Relaxed structures: AgNCO

In AgNCO at 4 GPa, every Ag atom was replaced by Na or Au. Each began in the structure of AgNCO, and the atoms and the lattice relaxed at 4 GPa within its symmetry.

AgNCO (R-3), at 4 GPa, relaxed in r2SCAN:
{"group": "R-3", "cell": {"a": 14.688, "c": 5.629}, "sites": [["Ag", "18f", 0.071, 0.8631, 0.9958], ["C", "18f", 0.0419, 0.209, 0.2814], ["N", "18f", 0.0464, 0.2415, 0.4735], ["O", "18f", 0.0523, 0.2772, 0.6749]]}

AgNCO (R-3), at 4 GPa, relaxed in PBEsol:
{"group": "R-3", "cell": {"a": 14.725, "c": 5.582}, "sites": [["Ag", "18f", 0.0643, 0.8596, 0.0003], ["C", "18f", 0.0461, 0.2106, 0.2741], ["N", "18f", 0.0504, 0.2435, 0.469], ["O", "18f", 0.0542, 0.4434, 0.3377]]}

AgNCO (R-3), at 4 GPa, relaxed in r2SCAN+SOC:
{"group": "R-3", "cell": {"a": 14.687, "c": 5.629}, "sites": [["Ag", "18f", 0.0709, 0.8631, 0.9959], ["C", "18f", 0.042, 0.209, 0.2813], ["N", "18f", 0.0465, 0.2416, 0.4733], ["O", "18f", 0.0524, 0.2773, 0.6747]]}

NaNCO (R-3), at 4 GPa, relaxed in r2SCAN:
{"group": "R-3", "cell": {"a": 14.709, "c": 5.698}, "sites": [["C", "18f", 0.0381, 0.2133, 0.3221], ["N", "18f", 0.0417, 0.2288, 0.5238], ["Na", "18f", 0.0828, 0.8371, 0.0067], ["O", "18f", 0.0488, 0.2494, 0.7391]]}

NaNCO (R-3), at 4 GPa, relaxed in PBEsol:
{"group": "R-3", "cell": {"a": 14.712, "c": 5.697}, "sites": [["C", "18f", 0.039, 0.2105, 0.3204], ["N", "18f", 0.0426, 0.2279, 0.5226], ["Na", "18f", 0.0809, 0.8375, 0.0055], ["O", "18f", 0.0496, 0.2504, 0.7361]]}

AuNCO (R-3), at 4 GPa, relaxed in r2SCAN:
{"group": "R-3", "cell": {"a": 15.617, "c": 5.334}, "sites": [["Au", "18f", 0.0625, 0.8679, 0.0047], ["C", "18f", 0.0454, 0.2164, 0.2551], ["N", "18f", 0.0478, 0.2513, 0.453], ["O", "18f", 0.046, 0.4295, 0.3225]]}

AuNCO (R-3), at 4 GPa, relaxed in PBEsol:
{"group": "R-3", "cell": {"a": 15.553, "c": 5.356}, "sites": [["Au", "18f", 0.0571, 0.8642, 0.0099], ["C", "18f", 0.0494, 0.2171, 0.2512], ["N", "18f", 0.0508, 0.2519, 0.4497], ["O", "18f", 0.0459, 0.431, 0.3181]]}

AuNCO (R-3), at 4 GPa, relaxed in r2SCAN+SOC:
{"group": "R-3", "cell": {"a": 15.591, "c": 5.331}, "sites": [["Au", "18f", 0.0613, 0.8675, 0.0058], ["C", "18f", 0.0461, 0.2164, 0.2549], ["N", "18f", 0.0485, 0.2515, 0.4527], ["O", "18f", 0.0456, 0.4296, 0.322]]}
